Relaxed structures: Cd2HgTe3

In Cd2HgTe3, one Hg atom in 6 was replaced by Al or Pb. All runs used one cell of 36 atoms, in which the atoms and the lattice relaxed.

Cd2HgTe3 (Cc), relaxed in r2SCAN:
{"group": "Cc", "cell": {"a": 8.036, "b": 13.925, "c": 8.036, "beta": 109.47}, "sites": [["Cd", "4a", 0.001, 0.25, 0.5006], ["Cd", "4a", 0.4999, 0.0832, 0.5005], ["Hg", "4a", 0.0004, 0.0835, 0.9998], ["Te", "4a", 0.3749, 0.4165, 0.1244], ["Te", "4a", 0.3755, 0.2495, 0.6261], ["Te", "4a", 0.3764, 0.0835, 0.1259]]}

Al substituting for Hg in Cd2HgTe3 (Cc), 1 in 6, relaxed in r2SCAN:
36
Lattice="1.3343 -6.9346 7.6142 1.3352 6.9342 7.6137 -10.6894 -0.001 7.6099" pbc="T T T"
Te 0.027 1.17 2.92
Hg -1.33 -1.165 3.842
Te -5.383 1.159 6.598
Te -1.339 -1.17 6.679
Te -1.331 3.501 6.655
Cd -6.708 -1.147 7.613
Hg -2.698 1.17 7.599
Hg 1.339 -5.773 7.696
Cd -2.66 -3.487 7.676
Te -6.69 -1.167 10.438
Te 1.287 -1.154 10.408
Te -6.659 3.441 10.431
Te 1.324 3.45 10.433
Te -2.689 -3.453 10.503
Te -2.648 1.177 10.454
Te -2.692 5.749 10.502
Cd -8.035 -3.483 11.345
Cd -4.022 -5.785 11.37
Cd -0.012 -3.455 11.438
Hg -4.024 -1.09 11.435
Cd -7.972 1.148 11.426
Cd 0.007 1.155 11.445
Cd -4.02 3.425 11.448
Te -8.013 -3.487 14.188
Te -8.012 5.803 14.225
Te -7.86 1.161 14.315
Te -0.002 1.157 14.282
Te -4.077 3.342 14.336
Te -4.08 -1.023 14.355
Cd -5.382 -3.465 15.217
Cd -9.329 -1.193 15.193
Al -5.343 1.16 15.229
Cd -9.336 3.509 15.218
Cd -1.331 -1.131 15.288
Te -5.356 1.144 17.881
Hg -6.747 -1.214 18.994

Al substituting for Hg in Cd2HgTe3 (Cc), 1 in 6, relaxed in PBEsol:
36
Lattice="1.3229 -6.8708 7.5329 1.3195 6.8738 7.5362 -10.583 0.0044 7.5309" pbc="T T T"
Te 0.021 1.159 2.876
Hg -1.316 -1.15 3.794
Te -5.325 1.152 6.538
Te -1.325 -1.158 6.606
Te -1.323 3.466 6.59
Cd -6.638 -1.136 7.533
Hg -2.667 1.155 7.52
Hg 1.328 -5.723 7.596
Cd -2.634 -3.453 7.592
Te -6.624 -1.149 10.333
Te 1.278 -1.14 10.31
Te -2.627 1.169 10.344
Te -6.6 3.424 10.329
Te 1.307 3.425 10.328
Te -2.661 -3.415 10.393
Te -2.666 5.702 10.392
Cd -7.955 -3.443 11.234
Cd -3.974 -5.729 11.257
Cd -0.007 -3.426 11.318
Hg -3.983 -1.083 11.314
Cd -7.9 1.145 11.305
Cd 0.004 1.147 11.325
Cd -3.983 3.401 11.328
Te -7.934 -3.449 14.048
Te -0.004 1.151 14.134
Te -7.935 5.755 14.078
Te -4.031 -1.027 14.19
Te -7.806 1.156 14.16
Te -4.029 3.333 14.181
Cd -9.237 -1.173 15.041
Cd -5.324 -3.429 15.06
Cd -1.319 -1.121 15.123
Al -5.293 1.152 15.069
Cd -9.246 3.478 15.06
Te -5.302 1.142 17.722
Hg -6.667 -1.179 18.792

Al substituting for Hg in Cd2HgTe3 (Cc), 1 in 6, relaxed in HSE06:
36
Lattice="1.3327 -6.9562 7.6007 1.3308 6.9576 7.6024 -10.7171 0.0024 7.6065" pbc="T T T"
Te 0.017 1.163 2.903
Hg -1.332 -1.166 3.834
Te -5.393 1.163 6.607
Te -1.352 -1.166 6.674
Te -1.342 3.51 6.658
Cd -6.731 -1.153 7.6
Hg -2.7 1.177 7.585
Hg 1.34 -5.785 7.657
Cd -2.669 -3.498 7.658
Te -6.709 -1.164 10.435
Te 1.296 -1.154 10.411
Te -2.677 1.169 10.444
Te -6.689 3.464 10.427
Te 1.316 3.469 10.427
Te -2.702 -3.459 10.496
Te -2.702 5.77 10.495
Cd -8.058 -3.486 11.334
Cd -4.031 -5.803 11.361
Cd -0.009 -3.472 11.419
Hg -4.041 -1.106 11.401
Cd -8.006 1.158 11.408
Cd -0.008 1.161 11.421
Cd -4.038 3.437 11.423
Te -8.04 -3.489 14.182
Te -8.047 5.831 14.207
Te -4.107 -1.013 14.325
Te -7.883 1.167 14.306
Te -0.012 1.162 14.266
Te -4.103 3.348 14.321
Cd -5.398 -3.469 15.19
Cd -9.363 -1.19 15.184
Al -5.367 1.165 15.209
Cd -9.364 3.524 15.202
Cd -1.349 -1.131 15.259
Te -5.384 1.146 17.868
Hg -6.762 -1.212 18.966

Pb substituting for Hg in Cd2HgTe3 (Cc), 1 in 6, relaxed in r2SCAN:
36
Lattice="1.3419 -6.996 7.6408 1.343 6.996 7.6406 -10.7717 -0.001 7.6403" pbc="T T T"
Te -0.028 1.169 2.838
Hg -1.354 -1.166 3.815
Te -1.352 -1.16 6.671
Te -5.362 1.169 6.728
Te -1.351 3.497 6.659
Hg 1.324 -5.828 7.631
Cd -2.662 -3.492 7.604
Cd -6.733 -1.134 7.639
Cd 1.303 -1.166 7.667
Hg -2.671 1.169 7.663
Cd 1.294 3.5 7.67
Te -2.685 -3.541 10.449
Te -2.692 5.864 10.448
Te -6.752 -1.182 10.491
Te 1.333 -1.166 10.513
Te -2.687 1.172 10.509
Te -6.739 3.5 10.491
Te 1.345 3.49 10.516
Cd -0.014 -3.499 11.449
Hg -4.032 -1.2 11.351
Cd -8.105 1.163 11.381
Cd -4.031 3.536 11.371
Cd -3.998 -5.833 11.532
Cd -8.11 -3.464 11.546
Cd 0.002 1.165 11.457
Te -3.958 -1.324 14.209
Te -8.28 1.167 14.22
Te -3.952 3.667 14.204
Te -0.012 1.165 14.293
Te -8.097 -3.47 14.381
Te -8.097 5.803 14.393
Cd -1.32 -1.173 15.245
Cd -5.397 -3.522 15.278
Pb -5.395 1.17 15.334
Te -5.397 1.162 18.457
Hg -6.776 -1.225 19.193

Pb substituting for Hg in Cd2HgTe3 (Cc), 1 in 6, relaxed in PBEsol:
36
Lattice="1.3299 -6.9267 7.5623 1.3305 6.9263 7.5618 -10.6626 -0.0008 7.5597" pbc="T T T"
Te -0.025 1.157 2.814
Hg -1.339 -1.155 3.779
Te -1.338 -1.151 6.605
Te -1.336 3.464 6.592
Te -5.31 1.156 6.655
Cd -2.632 -3.462 7.532
Hg 1.314 -5.77 7.558
Cd 1.292 -1.158 7.587
Cd -6.669 -1.125 7.558
Hg -2.645 1.158 7.577
Cd 1.286 3.468 7.59
Te -2.657 -3.501 10.347
Te -2.662 5.803 10.346
Te -6.682 -1.171 10.38
Te 1.319 -1.154 10.404
Te -2.657 1.16 10.398
Te -6.67 3.466 10.38
Te 1.331 3.455 10.407
Hg -3.992 -1.18 11.241
Cd -0.012 -3.464 11.334
Cd -8.017 1.152 11.259
Cd 0.003 1.154 11.34
Cd -3.99 3.495 11.252
Cd -3.953 -5.774 11.408
Cd -8.03 -3.427 11.419
Te -3.914 -1.311 14.066
Te -8.196 1.155 14.069
Te -0.007 1.153 14.147
Te -3.908 3.629 14.057
Te -8.013 -3.438 14.227
Te -8.014 5.748 14.237
Cd -5.343 -3.488 15.12
Cd -1.302 -1.159 15.095
Pb -5.34 1.159 15.173
Te -5.339 1.151 18.26
Hg -6.708 -1.212 18.984

Pb substituting for Hg in Cd2HgTe3 (Cc), 1 in 6, relaxed in HSE06:
36
Lattice="1.3405 -6.9949 7.6415 1.3414 6.9951 7.6415 -10.7768 -0.0007 7.6441" pbc="T T T"
Te -0.033 1.165 2.829
Hg -1.355 -1.164 3.811
Te -1.355 -1.153 6.666
Te -5.362 1.169 6.729
Te -1.356 3.487 6.665
Hg 1.323 -5.83 7.625
Cd -2.663 -3.485 7.605
Cd -6.739 -1.133 7.644
Cd 1.298 -1.168 7.671
Hg -2.678 1.166 7.661
Cd 1.293 3.502 7.671
Te -2.689 -3.533 10.453
Te -6.751 -1.177 10.5
Te 1.337 -1.167 10.521
Te -2.694 1.165 10.505
Te -6.747 3.503 10.5
Te 1.34 3.495 10.521
Te -2.69 5.861 10.454
Hg -4.035 -1.2 11.362
Cd -8.118 1.164 11.391
Cd -4.034 3.533 11.377
Cd -4.003 -5.831 11.529
Cd -8.113 -3.461 11.549
Cd -0.016 -3.501 11.452
Cd -0.003 1.165 11.458
Te -3.958 -1.331 14.211
Te -8.291 1.167 14.23
Te -3.956 3.669 14.21
Te -0.013 1.166 14.298
Te -8.106 -3.475 14.388
Te -8.105 5.807 14.388
Cd -1.322 -1.176 15.248
Cd -5.402 -3.523 15.285
Pb -5.399 1.168 15.33
Te -5.404 1.164 18.459
Hg -6.775 -1.216 19.189
